Monoclinic W5Cu from first principles

W5Cu was built from Mo5Ni (C2/m; itself made from Mo by substitution) by replacing Ni by Cu, then replacing Mo by W.

Method
Our DFT code relaxed the cell in r2SCAN, with our DFT code's soft PAW datasets, plane waves to 500 eV, Gaussian smearing of 0.1 eV. A copy was also relaxed with the hybrid HSE06 (our DFT code) and PBEsol (our DFT code).

Computing times, on virtual CPUs of a shared AMD EPYC server
Method | k-points | One run
r2SCAN (our DFT code) | 15×15×15 | 2.8 min on 2 CPUs
r2SCAN (VASP) | 15×15×15 | not given
PBEsol (our DFT code) | 15×15×15 | 1.7 min on 2 CPUs
HSE06 (our DFT code) | 12×12×12 | 66 s on 16 CPUs
One run is the wall time to compute the 6-atom cell from scratch, at fixed geometry with those k-points, plus any analysis of its bands, orbitals and charges, which differs between methods.

A machine-learned potential finds that this structure, once disturbed, distorts and gains at least 193 meV per atom. HSE06 tends to make a metal's bands too wide and its moments too large, so a GGA is often nearer to measurement. The density of states is a broadened average over interpolated bands, and can be 20% or more from the value at the Fermi level itself.

Structure
data_W5Cu
_symmetry_space_group_name_H-M 'C2/m'
_symmetry_Int_Tables_number 12
_cell_length_a 9.133
_cell_length_b 2.643
_cell_length_c 8.715
_cell_angle_alpha 90
_cell_angle_beta 117.71
_cell_angle_gamma 90
loop_
_atom_site_label
_atom_site_fract_x
_atom_site_fract_y
_atom_site_fract_z
Cu1 0 0 0.5
W1 0.3292 0 0.1769
W2 0 0 0
W3 0.3402 0 0.6584

Properties
Property | r2SCAN | HSE06 | PBEsol
Formation energy (eV/atom) | 0.416 | 0.469 | 0.389
Volume per atom (Å³) | 15.52 | 15.49 | 15.29
Density of states at E_F (states/eV per atom) | 0.53 | 0.37 | 0.63
Highest phonon at Γ (cm⁻¹) | n/a | n/a | 219

It has no band gap in r2SCAN, and the states at the Fermi level are mainly W d. It has none in HSE06 either. The machine-learned potential SevenNet-0 has no result, as it relaxes the crystal to another structure. The force field EAM has no result, as it relaxes the parent to another structure.

Stability
At 0 K, PBEsol finds it unstable, with imaginary vibration at the zone centre (down to 40i cm⁻¹). In r2SCAN it is unstable against its elements.